Crystal record: ZrSnS4 (C2/c)

The starting structure is that of SnS2 (P-3m1), with 1/2 of the Sn replaced by Zr in one ordered arrangement.

Method
We optimised the atoms and lattice with plane-wave HSE06+D3 in VASP, keeping the symmetry. For comparison we relaxed it with r2SCAN+D3(BJ) (VASP) and the machine-learned potential PET-OMat-S+D3(BJ).

Computing times, on virtual CPUs of a shared Intel Xeon server
Method | k-points | One run
HSE06+D3 (VASP) | 3×3×3 | not given
r2SCAN+D3(BJ) (VASP) | 4×4×4 | not given
TM (VASP) | 4×4×4 | not given
GLLB-SC (GPAW) | 4×4×4 | 3.6 min on 4 CPUs
PET-OMat-S+D3(BJ) | n/a | under 1 s on 1 CPU
One run is the wall time to compute the 12-atom cell from scratch, at fixed geometry with those k-points, plus any analysis of its bands, orbitals and charges, which differs between methods. Semilocal runs correct the energies, forces and stresses of HSE06+D3 (VASP) for a coarse k-mesh, and a single run's time leaves them out.

The formation energy's elemental references include the S8 molecule. HSE06+D3 (VASP): In tests on layered crystals, this functional mostly had a layer's own lattice within 1%, but put the layers 2 to 3% too far apart. The HSE06+D3 k-mesh is coarse, which can put its gap about 0.05 eV off.

Structure
The crystal is monoclinic (C2/c). Its primitive cell in extended XYZ format, in Å:
12
Lattice="6.0752 -3.6859 -0.0542 6.0752 3.6859 -0.0542 -0.0587 0 6.3278" pbc="T T T"
S 7.505 -2.765 0.444
S 4.586 2.765 5.776
S 7.528 0.915 0.472
S 4.564 -0.915 5.747
S 7.499 -0.915 3.636
S 4.615 -2.765 2.612
S 7.476 2.765 3.608
S 4.593 0.915 2.584
Zr 6.031 0.851 4.692
Zr 6.06 -0.851 1.528
Sn 6.031 -2.797 4.692
Sn 6.06 2.797 1.528

Properties
Band gap (eV): HSE06+D3 gives 1.62, r2SCAN+D3(BJ) gives 0.90
Formation energy (eV/atom): r2SCAN+D3(BJ) gives −1.163, PET-OMat-S+D3(BJ) gives −1.048
Volume per atom (Å³): HSE06+D3 gives 23.61, r2SCAN+D3(BJ) gives 23.10, PET-OMat-S+D3(BJ) gives 22.37
Bulk modulus (GPa): PET-OMat-S+D3(BJ) gives 40

In HSE06+D3 the gap is indirect. Local-orbital LDA in the program SIESTA disagrees on the band gap, giving 0.14 eV. Rev-vdW-DF2 in the program VASP disagrees on the band gap, giving 0.48 eV.

Stability
At 0 K, local-orbital LDA in the program SIESTA finds no imaginary vibration at the zone centre.